Relaxed structures: Pd2Co3Ni2

Biaxial strain was applied to Pd2Co3Ni2 in the (11-20) plane. Positive strain is tensile. The atoms and the rest of the lattice relaxed, so that the only stress is the imposed one.

Pd2Co3Ni2 (R3m), spin-polarized, relaxed in PBEsol:
{"group": "R3m", "cell": {"a": 2.572, "c": 43.321}, "sites": [["Co", "3a", 0, 0, 0.1402], ["Co", "3a", 0, 0, 0.2839], ["Co", "3a", 0, 0, 0.717], ["Ni", "3a", 0, 0, 0.4287], ["Ni", "3a", 0, 0, 0.5733], ["Pd", "3a", 0, 0, 0.0005], ["Pd", "3a", 0, 0, 0.8564]]}

Pd2Co3Ni2 (R3m), -1% biaxial strain in the (11-20) plane, spin-polarized, relaxed in PBEsol:
{"group": "Cm", "cell": {"a": 4.411, "b": 2.593, "c": 14.371, "beta": 95.87}, "sites": [["Co", "2a", 0.1396, 0, 0.4205], ["Co", "2a", 0.2175, 0.5, 0.1511], ["Co", "2a", 0.2834, 0, 0.8517], ["Ni", "2a", 0.0742, 0.5, 0.7197], ["Ni", "2a", 0.4286, 0, 0.286], ["Pd", "2a", 0.0006, 0, 0.0016], ["Pd", "2a", 0.356, 0.5, 0.5694]]}

Pd2Co3Ni2 (R3m), -2% biaxial strain in the (11-20) plane, spin-polarized, relaxed in PBEsol:
{"group": "Cm", "cell": {"a": 4.366, "b": 2.616, "c": 14.226, "beta": 95.87}, "sites": [["Co", "2a", 0.139, 0, 0.4206], ["Co", "2a", 0.2181, 0.5, 0.1511], ["Co", "2a", 0.2829, 0, 0.8516], ["Ni", "2a", 0.0751, 0.5, 0.7197], ["Ni", "2a", 0.4286, 0, 0.286], ["Pd", "2a", 0.0007, 0, 0.0016], ["Pd", "2a", 0.3555, 0.5, 0.5694]]}

Pd2Co3Ni2 (R3m), -3% biaxial strain in the (11-20) plane, spin-polarized, relaxed in PBEsol:
{"group": "Cm", "cell": {"a": 4.322, "b": 2.645, "c": 14.081, "beta": 95.87}, "sites": [["Co", "2a", 0.1383, 0, 0.4205], ["Co", "2a", 0.2188, 0.5, 0.1512], ["Co", "2a", 0.2822, 0, 0.8516], ["Ni", "2a", 0.0761, 0.5, 0.7197], ["Ni", "2a", 0.4286, 0, 0.286], ["Pd", "2a", 0.0009, 0, 0.0016], ["Pd", "2a", 0.3551, 0.5, 0.5694]]}

Pd2Co3Ni2 (R3m), -3% biaxial strain in the (11-20) plane, other dimensions held, spin-polarized, relaxed in PBEsol:
{"group": "Cm", "cell": {"a": 4.322, "b": 2.572, "c": 14.081, "beta": 95.87}, "sites": [["Co", "2a", 0.1392, 0, 0.4205], ["Co", "2a", 0.2179, 0.5, 0.1512], ["Co", "2a", 0.2831, 0, 0.8517], ["Ni", "2a", 0.0746, 0.5, 0.7195], ["Ni", "2a", 0.4286, 0, 0.286], ["Pd", "2a", 0.0007, 0, 0.0016], ["Pd", "2a", 0.3558, 0.5, 0.5694]]}
